Relaxed structures: WBiO4

In WBiO4, every Bi atom was replaced by P, As or Sb. Each began in the structure of WBiO4, and the atoms and the lattice relaxed within its symmetry.

WBiO4 (Pnc2), relaxed in r2SCAN (doubtful: two programs disagree under PBEsol):
{"group": "Pnc2", "cell": {"a": 6.2, "b": 5.085, "c": 5.564}, "sites": [["Bi", "2a", 0, 0, 0.0461], ["O", "4c", 0.2218, 0.1317, 0.3354], ["O", "4c", 0.4116, 0.7483, 0.608], ["W", "2b", 0.5, 0, 0.4024]]}

WBiO4 (Pnc2), relaxed in PBEsol (doubtful: two programs disagree under PBEsol):
{"group": "Pnc2", "cell": {"a": 6.068, "b": 5.02, "c": 5.55}, "sites": [["Bi", "2a", 0, 0, 0.0349], ["O", "4c", 0.216, 0.1397, 0.337], ["O", "4c", 0.4036, 0.7493, 0.6144], ["W", "2b", 0.5, 0, 0.3974]]}

WBiO4 (Pnc2), relaxed in HSE06:
{"group": "Pnc2", "cell": {"a": 6.262, "b": 5.132, "c": 5.544}, "sites": [["Bi", "2a", 0, 0, 0.0544], ["O", "4c", 0.2244, 0.1237, 0.3338], ["O", "4c", 0.4181, 0.75, 0.1058], ["W", "2b", 0.5, 0, 0.4015]]}

WBiO4 (Pnc2), relaxed in HSE12s:
{"group": "Pnc2", "cell": {"a": 6.255, "b": 5.12, "c": 5.507}, "sites": [["Bi", "2a", 0, 0, 0.0557], ["O", "4c", 0.2247, 0.1216, 0.3335], ["O", "4c", 0.4198, 0.7499, 0.1059], ["W", "2b", 0.5, 0, 0.4007]]}

WPO4 (Amm2), unstable to distortion according to a learned potential, relaxed in PBEsol (doubtful: two programs disagree under PBEsol):
{"group": "Amm2", "cell": {"a": 6.476, "b": 5.349, "c": 5.378}, "sites": [["O", "4c", 0.189, 0, 0.3371], ["O", "4e", 0.5, 0.249, 0.0835], ["P", "2a", 0, 0, 0.161], ["W", "2b", 0.5, 0, 0.3331]]}

WPO4 (Amm2), unstable to distortion according to a learned potential, relaxed in HSE06:
{"group": "Amm2", "cell": {"a": 6.506, "b": 5.333, "c": 5.357}, "sites": [["O", "4c", 0.1873, 0, 0.3363], ["O", "4e", 0.5, 0.2491, 0.0828], ["P", "2a", 0, 0, 0.1651], ["W", "2b", 0.5, 0, 0.3319]]}

WPO4 (Amm2), unstable to distortion according to a learned potential, relaxed in HSE12s:
{"group": "Amm2", "cell": {"a": 6.48, "b": 5.309, "c": 5.335}, "sites": [["O", "4c", 0.187, 0, 0.3357], ["O", "4e", 0.5, 0.2491, 0.083], ["P", "2a", 0, 0, 0.1654], ["W", "2b", 0.5, 0, 0.3323]]}

WAsO4 (Amm2), unstable to distortion according to a learned potential, relaxed in PBEsol (doubtful: two programs disagree under PBEsol):
{"group": "Amm2", "cell": {"a": 6.507, "b": 5.341, "c": 5.409}, "sites": [["As", "2a", 0, 0, 0.1277], ["O", "4c", 0.1977, 0, 0.3422], ["O", "4e", 0.5, 0.2492, 0.0907], ["W", "2b", 0.5, 0, 0.3417]]}

WAsO4 (Amm2), unstable to distortion according to a learned potential, relaxed in HSE06:
{"group": "Amm2", "cell": {"a": 6.502, "b": 5.329, "c": 5.398}, "sites": [["As", "2a", 0, 0, 0.1311], ["O", "4c", 0.1976, 0, 0.3406], ["O", "4e", 0.5, 0.2492, 0.0909], ["W", "2b", 0.5, 0, 0.3412]]}

WAsO4 (Amm2), unstable to distortion according to a learned potential, relaxed in HSE12s:
{"group": "Amm2", "cell": {"a": 6.468, "b": 5.306, "c": 5.375}, "sites": [["As", "2a", 0, 0, 0.1312], ["O", "4c", 0.1975, 0, 0.3398], ["O", "4e", 0.5, 0.2493, 0.0913], ["W", "2b", 0.5, 0, 0.3419]]}

WSbO4 (Pnc2), unstable to distortion according to a learned potential, relaxed in PBEsol (doubtful: two programs disagree under PBEsol):
{"group": "Pnc2", "cell": {"a": 6.119, "b": 5.125, "c": 5.477}, "sites": [["O", "4c", 0.2094, 0.1194, 0.3325], ["O", "4c", 0.4184, 0.7499, 0.6086], ["Sb", "2a", 0, 0, 0.0651], ["W", "2b", 0.5, 0, 0.3879]]}

WSbO4 (Pnc2), unstable to distortion according to a learned potential, relaxed in HSE06:
{"group": "Pnc2", "cell": {"a": 6.356, "b": 5.311, "c": 5.479}, "sites": [["O", "4c", 0.2194, 0.0932, 0.3293], ["O", "4c", 0.4388, 0.7483, 0.0994], ["Sb", "2a", 0, 0, 0.0841], ["W", "2b", 0.5, 0, 0.3938]]}

WSbO4 (Pnc2), unstable to distortion according to a learned potential, relaxed in HSE12s:
{"group": "Pnc2", "cell": {"a": 6.35, "b": 5.301, "c": 5.444}, "sites": [["O", "4c", 0.2195, 0.0894, 0.329], ["O", "4c", 0.4415, 0.7482, 0.0995], ["Sb", "2a", 0, 0, 0.0852], ["W", "2b", 0.5, 0, 0.3929]]}

WSbO4 (Pnc2), held on the lattice of WBiO4, relaxed in r2SCAN (doubtful: two programs disagree under PBEsol):
{"group": "Pnc2", "cell": {"a": 6.203, "b": 5.088, "c": 5.563}, "sites": [["O", "4c", 0.2145, 0.1151, 0.3313], ["O", "4c", 0.4226, 0.7469, 0.6008], ["Sb", "2a", 0, 0, 0.0779], ["W", "2b", 0.5, 0, 0.3931]]}

WSbO4 (Pnc2), held on the lattice of WBiO4, relaxed in PBEsol (doubtful: two programs disagree under PBEsol):
{"group": "Pnc2", "cell": {"a": 6.071, "b": 5.02, "c": 5.551}, "sites": [["O", "4c", 0.2084, 0.1264, 0.3327], ["O", "4c", 0.4132, 0.7495, 0.6087], ["Sb", "2a", 0, 0, 0.0658], ["W", "2b", 0.5, 0, 0.3865]]}

WSbO4 (Pnc2), held on the lattice of WBiO4, relaxed in HSE06:
{"group": "Pnc2", "cell": {"a": 6.263, "b": 5.135, "c": 5.542}, "sites": [["O", "4c", 0.2179, 0.1082, 0.3302], ["O", "4c", 0.4283, 0.7484, 0.5991], ["Sb", "2a", 0, 0, 0.0833], ["W", "2b", 0.5, 0, 0.3934]]}

WSbO4 (Pnc2), held on the lattice of WBiO4, relaxed in HSE12s:
{"group": "Pnc2", "cell": {"a": 6.254, "b": 5.114, "c": 5.506}, "sites": [["O", "4c", 0.2179, 0.1059, 0.3301], ["O", "4c", 0.4299, 0.7482, 0.5992], ["Sb", "2a", 0, 0, 0.0843], ["W", "2b", 0.5, 0, 0.3924]]}
